Relaxed structures: GaAl3Sb4

In GaAl3Sb4, one Al atom in 12 (site 1 of 3) was replaced by Si, Ti or Ge. All runs used one cell of 32 atoms, in which the atoms and the lattice relaxed.

GaAl3Sb4 (Cc), relaxed in r2SCAN+D3(BJ)-ATM:
{"group": "Cc", "cell": {"a": 8.693, "b": 17.371, "c": 7.52, "beta": 125.31}, "sites": [["Al", "4a", 0.0619, 0.1869, 0.9994], ["Al", "4a", 0.0625, 0.3123, 0.4997], ["Al", "4a", 0.063, 0.4378, 0.0004], ["Ga", "4a", 0.0625, 0.0621, 0.5002], ["Sb", "4a", 0.187, 0.3123, 0.2492], ["Sb", "4a", 0.1871, 0.1868, 0.7492], ["Sb", "4a", 0.1872, 0.0619, 0.2509], ["Sb", "4a", 0.1889, 0.4372, 0.751]]}

Si substituting for Al (site 1 of 3) in GaAl3Sb4 (Cc), 1 in 12, relaxed in r2SCAN:
32
Lattice="8.8068 0.0019 -0.0021 4.4016 -8.696 -0.0013 0.003 -0.0003 -12.2373" pbc="T T T"
Al 6.054 -7.608 -12.205
Sb 10.465 -5.471 -10.72
Sb 6.05 -5.417 -10.694
Sb 1.655 -1.116 -10.706
Sb 6.056 -1.036 -10.733
Ga 3.861 -5.448 -9.186
Al 8.251 -5.448 -9.189
Al 3.852 -1.078 -9.194
Al 8.263 -1.064 -9.196
Sb 3.858 -3.267 -7.659
Sb 8.252 -3.256 -7.664
Sb 3.856 -7.603 -7.636
Sb 8.254 -7.612 -7.638
Al 6.056 -7.6 -6.117
Al 10.457 -7.611 -6.124
Al 1.65 -3.256 -6.135
Ga 6.057 -3.283 -6.134
Sb 6.063 -5.435 -4.561
Sb 10.455 -5.432 -4.582
Sb 1.652 -1.081 -4.574
Sb 6.056 -1.1 -4.589
Al 3.847 -5.428 -3.059
Ga 8.267 -5.424 -3.06
Al 3.859 -1.085 -3.061
Al 8.253 -1.095 -3.061
Sb 3.88 -7.609 -1.498
Sb 8.223 -7.595 -1.501
Sb 3.847 -3.258 -1.52
Sb 8.261 -3.268 -1.518
Si 10.453 -7.594 -0.057
Al 6.051 -3.252 -0.02
Ga 10.459 -3.283 -0.023

Si substituting for Al (site 1 of 3) in GaAl3Sb4 (Cc), 1 in 12, relaxed in PBEsol:
32
Lattice="8.7756 0.0007 -0.0023 4.3871 -8.675 0.0006 0.0032 0.0025 -12.1999" pbc="T T T"
Al 6.034 -7.587 -12.165
Sb 10.432 -5.457 -10.689
Sb 6.025 -5.401 -10.659
Sb 1.65 -1.111 -10.674
Sb 6.036 -1.028 -10.704
Ga 3.846 -5.437 -9.154
Al 8.223 -5.439 -9.161
Al 3.84 -1.071 -9.165
Al 8.234 -1.057 -9.167
Sb 3.844 -7.58 -7.607
Sb 8.225 -7.593 -7.609
Sb 3.847 -3.259 -7.639
Sb 8.222 -3.247 -7.643
Al 6.036 -7.582 -6.089
Al 10.422 -7.594 -6.099
Ga 6.036 -3.282 -6.118
Al 1.645 -3.244 -6.12
Sb 10.417 -5.416 -4.572
Sb 1.646 -1.078 -4.556
Sb 6.035 -1.106 -4.581
Sb 6.045 -5.421 -4.541
Ga 8.243 -5.406 -3.052
Al 3.849 -1.082 -3.053
Al 8.221 -1.096 -3.053
Al 3.832 -5.411 -3.05
Sb 3.859 -7.59 -1.494
Sb 8.202 -7.572 -1.498
Sb 8.236 -3.261 -1.512
Sb 3.829 -3.247 -1.514
Si 10.417 -7.576 -0.054
Ga 10.422 -3.277 -0.017
Al 6.03 -3.244 -0.018

Si substituting for Al (site 1 of 3) in GaAl3Sb4 (Cc), 1 in 12, relaxed in r2SCAN+D3(BJ)-ATM:
32
Lattice="8.7775 0.0008 -0.0023 4.388 -8.6593 -0.0019 0.0032 -0.0011 -12.1745" pbc="T T T"
Al 6.035 -7.577 -12.14
Sb 10.431 -5.449 -10.665
Sb 6.036 -1.032 -10.68
Sb 6.03 -5.395 -10.638
Sb 1.649 -1.115 -10.65
Al 8.235 -1.061 -9.15
Ga 3.848 -5.425 -9.142
Al 8.224 -5.426 -9.143
Al 3.84 -1.074 -9.148
Sb 3.844 -7.57 -7.598
Sb 8.227 -7.581 -7.599
Sb 3.847 -3.255 -7.62
Sb 8.225 -3.243 -7.624
Al 6.037 -7.568 -6.087
Al 10.424 -7.581 -6.095
Ga 6.037 -3.271 -6.102
Al 1.646 -3.242 -6.104
Sb 10.42 -5.411 -4.559
Sb 6.036 -1.098 -4.565
Sb 6.044 -5.413 -4.536
Sb 1.647 -1.076 -4.549
Al 3.835 -5.407 -3.043
Ga 8.241 -5.403 -3.046
Al 3.847 -1.079 -3.046
Al 8.226 -1.091 -3.046
Sb 3.869 -7.577 -1.488
Sb 8.195 -7.562 -1.492
Sb 8.235 -3.256 -1.51
Sb 3.834 -3.244 -1.511
Si 10.419 -7.561 -0.061
Ga 10.424 -3.271 -0.025
Al 6.032 -3.238 -0.021

Si substituting for Al (site 1 of 3) in GaAl3Sb4 (Cc), 1 in 12, relaxed in HSE06:
32
Lattice="8.74 0.0061 -0.0015 4.364 -8.6908 -0.0013 0.002 -0.0008 -12.3034" pbc="T T T"
Al 6.005 -7.603 -12.269
Sb 10.381 -5.459 -10.776
Sb 6.003 -5.411 -10.76
Sb 1.641 -1.115 -10.768
Sb 6.007 -1.041 -10.784
Ga 3.83 -5.441 -9.228
Al 8.184 -5.44 -9.233
Al 3.819 -1.078 -9.234
Al 8.2 -1.067 -9.239
Sb 3.823 -7.602 -7.684
Sb 8.186 -7.604 -7.684
Sb 3.825 -3.262 -7.7
Sb 8.19 -3.253 -7.708
Al 10.375 -7.604 -6.154
Al 1.635 -3.254 -6.164
Ga 6.01 -3.274 -6.16
Al 6.005 -7.597 -6.144
Sb 6.011 -5.433 -4.591
Sb 10.377 -5.426 -4.615
Sb 1.637 -1.081 -4.604
Sb 6.009 -1.092 -4.614
Al 3.815 -5.428 -3.074
Ga 8.203 -5.422 -3.077
Al 3.826 -1.081 -3.077
Al 8.19 -1.084 -3.076
Sb 3.842 -7.604 -1.515
Sb 8.162 -7.593 -1.518
Sb 3.817 -3.255 -1.538
Sb 8.195 -3.259 -1.536
Si 10.369 -7.591 -0.037
Ga 10.377 -3.276 -0.018
Al 6.004 -3.243 -0.015

Ti substituting for Al (site 1 of 3) in GaAl3Sb4 (Cc), 1 in 12, spin-polarized, relaxed in r2SCAN:
32
Lattice="8.7302 -0.0003 0.0004 4.3654 -8.7262 0.0007 -0.0006 0.0007 -12.3983" pbc="T T T"
Ti 10.377 -7.63 -12.392
Al 5.998 -3.283 -12.391
Sb 1.635 -1.095 -10.854
Sb 5.996 -5.464 -10.843
Sb 10.376 -5.411 -10.796
Sb 5.999 -1.124 -10.8
Ga 3.833 -5.435 -9.278
Al 8.174 -5.438 -9.28
Al 3.807 -1.114 -9.281
Al 8.193 -1.099 -9.281
Sb 3.821 -7.623 -7.75
Sb 8.184 -7.638 -7.751
Sb 3.826 -3.283 -7.723
Sb 8.176 -3.27 -7.724
Al 6.005 -7.624 -6.204
Al 10.365 -7.639 -6.199
Ga 6.003 -3.255 -6.197
Al 10.364 -3.3 -6.194
Sb 6.004 -5.426 -4.67
Sb 1.64 -1.104 -4.682
Sb 10.356 -5.464 -4.636
Sb 6.002 -1.096 -4.648
Al 3.829 -5.435 -3.113
Ga 8.164 -5.435 -3.118
Al 3.801 -1.096 -3.118
Al 8.205 -1.114 -3.124
Sb 3.852 -7.641 -1.607
Sb 8.168 -7.621 -1.602
Sb 3.811 -3.266 -1.541
Sb 8.188 -3.281 -1.544
Al 6.006 -7.639 -0.012
Ga 10.365 -3.27 0.001

Ti substituting for Al (site 1 of 3) in GaAl3Sb4 (Cc), 1 in 12, spin-polarized, relaxed in PBEsol:
32
Lattice="8.703 0.001 0.0008 4.3505 -8.7011 0.0014 -0.0011 0.0014 -12.317" pbc="T T T"
Ti 10.341 -7.606 -12.287
Al 5.978 -3.285 -12.314
Sb 5.975 -5.454 -10.77
Sb 10.347 -5.397 -10.751
Sb 1.629 -1.088 -10.786
Sb 5.979 -1.117 -10.755
Ga 3.819 -5.42 -9.222
Al 8.152 -5.424 -9.228
Al 3.795 -1.108 -9.226
Al 8.165 -1.09 -9.227
Sb 3.807 -7.598 -7.702
Sb 8.158 -7.615 -7.703
Sb 3.815 -3.273 -7.675
Sb 8.149 -3.259 -7.678
Al 5.984 -7.601 -6.163
Al 10.332 -7.617 -6.161
Ga 5.984 -3.251 -6.153
Al 10.33 -3.283 -6.151
Sb 5.985 -5.414 -4.629
Sb 10.322 -5.449 -4.607
Sb 1.635 -1.093 -4.642
Sb 5.983 -1.094 -4.62
Al 3.809 -5.423 -3.087
Ga 8.144 -5.42 -3.092
Al 3.796 -1.087 -3.089
Al 8.173 -1.105 -3.096
Sb 8.173 -7.595 -1.565
Sb 12.508 -7.617 -1.568
Sb 3.797 -3.256 -1.532
Sb 8.164 -3.272 -1.535
Al 5.986 -7.617 -0.021
Ga 1.628 -3.251 -0.003

Ti substituting for Al (site 1 of 3) in GaAl3Sb4 (Cc), 1 in 12, spin-polarized, relaxed in r2SCAN+D3(BJ)-ATM:
32
Lattice="8.6939 -0.0004 0.0004 4.3473 -8.6899 0.0007 -0.0006 0.0006 -12.3485" pbc="T T T"
Ti 10.335 -7.598 -12.342
Al 5.973 -3.269 -12.342
Sb 5.971 -5.442 -10.8
Sb 10.333 -5.388 -10.752
Sb 1.628 -1.092 -10.812
Sb 5.974 -1.12 -10.756
Ga 3.818 -5.413 -9.241
Al 8.139 -5.415 -9.243
Al 3.79 -1.109 -9.244
Al 8.159 -1.094 -9.243
Sb 3.805 -7.591 -7.719
Sb 8.149 -7.606 -7.72
Sb 3.81 -3.27 -7.692
Sb 8.142 -3.256 -7.693
Al 5.98 -7.592 -6.179
Al 10.322 -7.607 -6.175
Al 10.32 -3.288 -6.17
Ga 5.978 -3.24 -6.172
Sb 5.978 -5.403 -4.652
Sb 1.633 -1.099 -4.665
Sb 10.313 -5.442 -4.616
Sb 5.977 -1.092 -4.628
Al 3.813 -5.412 -3.101
Ga 8.129 -5.411 -3.105
Al 3.785 -1.092 -3.105
Al 8.172 -1.11 -3.112
Sb 3.837 -7.609 -1.601
Sb 8.134 -7.589 -1.596
Sb 3.795 -3.252 -1.535
Sb 8.154 -3.268 -1.538
Al 5.981 -7.608 -0.011
Ga 10.321 -3.258 0.001

Ti substituting for Al (site 1 of 3) in GaAl3Sb4 (Cc), 1 in 12, spin-polarized, relaxed in HSE06:
32
Lattice="8.7365 0.0263 0.0002 4.342 -8.7294 0.0007 -0.0003 0.0008 -12.3474" pbc="T T T"
Ti 10.356 -7.617 -12.334
Ga 1.631 -3.251 -12.345
Al 5.99 -3.289 -12.341
Sb 5.996 -5.465 -10.8
Sb 10.396 -5.367 -10.766
Sb 1.624 -1.079 -10.807
Sb 5.97 -1.137 -10.767
Al 8.181 -5.433 -9.258
Al 8.179 -1.069 -9.259
Ga 3.833 -5.428 -9.234
Al 3.794 -1.107 -9.236
Sb 3.798 -7.629 -7.722
Sb 8.169 -7.627 -7.721
Sb 3.816 -3.273 -7.68
Sb 8.177 -3.252 -7.715
Al 5.985 -7.624 -6.18
Al 10.35 -7.622 -6.176
Al 10.352 -3.269 -6.167
Ga 6.009 -3.245 -6.171
Sb 1.623 -1.097 -4.654
Sb 6.003 -5.426 -4.647
Sb 10.353 -5.444 -4.622
Sb 6.002 -1.076 -4.629
Al 3.821 -5.431 -3.106
Ga 8.17 -5.425 -3.092
Al 3.797 -1.092 -3.111
Al 8.192 -1.078 -3.093
Sb 3.838 -7.619 -1.586
Sb 8.134 -7.635 -1.586
Sb 3.807 -3.262 -1.544
Sb 8.183 -3.259 -1.534
Al 5.985 -7.635 -0.012

Ge substituting for Al (site 1 of 3) in GaAl3Sb4 (Cc), 1 in 12, relaxed in r2SCAN:
32
Lattice="8.7513 0.0001 0.0018 4.3756 -8.7353 -0.0003 -0.0026 -0.0017 -12.3386" pbc="T T T"
Al 6.012 -7.647 -12.307
Sb 6.008 -5.457 -10.783
Sb 10.401 -5.427 -10.768
Sb 1.64 -1.11 -10.796
Sb 6.016 -1.121 -10.773
Ga 3.836 -5.456 -9.245
Al 8.195 -5.458 -9.246
Al 3.822 -1.102 -9.25
Al 8.209 -1.088 -9.248
Sb 3.827 -7.633 -7.711
Sb 8.204 -7.647 -7.71
Sb 3.833 -3.286 -7.706
Sb 8.198 -3.274 -7.707
Al 6.018 -7.633 -6.168
Al 10.389 -7.648 -6.163
Ga 6.017 -3.272 -6.174
Al 10.388 -3.295 -6.172
Sb 10.384 -5.468 -4.611
Sb 6.021 -5.439 -4.631
Sb 1.64 -1.101 -4.646
Sb 6.016 -1.1 -4.62
Al 3.832 -5.447 -3.087
Ga 8.196 -5.445 -3.09
Al 3.817 -1.095 -3.093
Al 8.216 -1.109 -3.092
Sb 3.906 -7.647 -1.574
Sb 8.127 -7.63 -1.575
Sb 3.82 -3.27 -1.534
Sb 8.21 -3.285 -1.534
Ge 10.392 -7.636 -0.039
Al 6.013 -3.282 0
Ga 10.392 -3.28 -0.001

Ge substituting for Al (site 1 of 3) in GaAl3Sb4 (Cc), 1 in 12, relaxed in PBEsol:
32
Lattice="8.7249 0.0001 0.0017 4.3623 -8.7046 -0.0004 -0.0024 -0.0017 -12.2874" pbc="T T T"
Al 5.994 -7.62 -12.252
Sb 1.635 -1.112 -10.751
Sb 5.988 -5.436 -10.736
Sb 10.371 -5.411 -10.726
Sb 5.998 -1.109 -10.733
Ga 3.823 -5.438 -9.207
Al 8.171 -5.44 -9.209
Al 3.811 -1.097 -9.213
Al 8.185 -1.082 -9.211
Sb 3.816 -7.604 -7.678
Sb 8.18 -7.621 -7.677
Sb 3.823 -3.276 -7.676
Sb 8.17 -3.262 -7.676
Al 5.999 -7.605 -6.141
Al 10.358 -7.622 -6.137
Ga 5.998 -3.264 -6.15
Al 10.356 -3.281 -6.15
Sb 6.005 -5.419 -4.608
Sb 10.352 -5.448 -4.593
Sb 1.636 -1.097 -4.625
Sb 5.998 -1.101 -4.604
Al 3.82 -5.427 -3.075
Ga 8.174 -5.424 -3.077
Al 3.807 -1.091 -3.08
Al 8.189 -1.106 -3.079
Sb 3.89 -7.62 -1.564
Sb 8.104 -7.601 -1.567
Sb 3.806 -3.258 -1.526
Sb 8.188 -3.275 -1.526
Ge 10.359 -7.607 -0.042
Al 5.995 -3.269 -0.001
Ga 10.36 -3.271 -0.001

Ge substituting for Al (site 1 of 3) in GaAl3Sb4 (Cc), 1 in 12, relaxed in r2SCAN+D3(BJ)-ATM:
32
Lattice="8.7159 0.0001 0.0014 4.3579 -8.6986 -0.0006 -0.0021 -0.0018 -12.2866" pbc="T T T"
Al 5.988 -7.615 -12.253
Sb 5.983 -5.433 -10.737
Sb 10.359 -5.405 -10.723
Sb 1.634 -1.108 -10.75
Sb 5.992 -1.115 -10.728
Ga 3.82 -5.433 -9.206
Al 8.162 -5.435 -9.207
Al 3.807 -1.097 -9.211
Al 8.176 -1.083 -9.21
Sb 3.812 -7.601 -7.678
Sb 8.171 -7.616 -7.678
Sb 3.818 -3.273 -7.674
Sb 8.164 -3.26 -7.675
Al 5.994 -7.6 -6.142
Al 10.347 -7.616 -6.138
Ga 5.993 -3.258 -6.148
Al 10.346 -3.281 -6.147
Sb 5.997 -5.415 -4.611
Sb 10.342 -5.446 -4.591
Sb 1.634 -1.097 -4.626
Sb 5.992 -1.096 -4.601
Al 3.817 -5.424 -3.074
Ga 8.163 -5.421 -3.077
Al 3.802 -1.091 -3.081
Al 8.182 -1.105 -3.08
Sb 3.892 -7.615 -1.568
Sb 8.093 -7.598 -1.569
Sb 3.804 -3.257 -1.528
Sb 8.177 -3.272 -1.527
Ge 10.351 -7.603 -0.041
Al 5.988 -3.267 -0.001
Ga 10.35 -3.267 -0.002

Ge substituting for Al (site 1 of 3) in GaAl3Sb4 (Cc), 1 in 12, relaxed in HSE06:
32
Lattice="8.7376 0.0005 -0.0004 4.3683 -8.7148 -0.0023 0.0006 -0.003 -12.3494" pbc="T T T"
Al 6.006 -7.63 -12.316
Sb 6.004 -5.441 -10.797
Sb 10.382 -5.423 -10.775
Sb 1.639 -1.11 -10.805
Sb 6.006 -1.109 -10.781
Ga 3.835 -5.446 -9.254
Al 8.181 -5.447 -9.254
Al 3.814 -1.096 -9.258
Al 8.2 -1.086 -9.259
Sb 3.823 -7.62 -7.717
Sb 8.191 -7.63 -7.716
Sb 3.826 -3.276 -7.718
Sb 8.187 -3.267 -7.72
Al 6.009 -7.62 -6.172
Al 10.375 -7.63 -6.173
Ga 6.008 -3.264 -6.181
Al 10.373 -3.286 -6.185
Sb 10.372 -5.455 -4.621
Sb 6.01 -5.433 -4.635
Sb 1.639 -1.101 -4.648
Sb 6.008 -1.093 -4.624
Al 3.829 -5.436 -3.093
Ga 8.185 -5.434 -3.096
Al 3.811 -1.093 -3.098
Al 8.205 -1.102 -3.099
Sb 3.906 -7.628 -1.577
Sb 8.109 -7.617 -1.577
Sb 3.817 -3.264 -1.54
Sb 8.194 -3.274 -1.54
Ge 10.377 -7.618 -0.045
Al 6.004 -3.265 -0.004
Ga 10.376 -3.277 -0.007
